Relaxed structures: Pt

In pure Pt, a fraction x of the Pt atoms was replaced by Ag. Every composition used one cell of 4 atoms, and the atoms and the lattice relaxed.

AgPt (P4/mmm), relaxed in PBEsol (VASP):
{"group": "P4/mmm", "cell": {"a": 2.75, "c": 4.156}, "sites": [["Ag", "1a", 0, 0, 0], ["Pt", "1d", 0.5, 0.5, 0.5]]}

AgPt (P4/mmm), relaxed in LDA (Quantum ESPRESSO):
{"group": "P4/mmm", "cell": {"a": 2.731, "c": 4.103}, "sites": [["Ag", "1a", 0, 0, 0], ["Pt", "1d", 0.5, 0.5, 0.5]]}
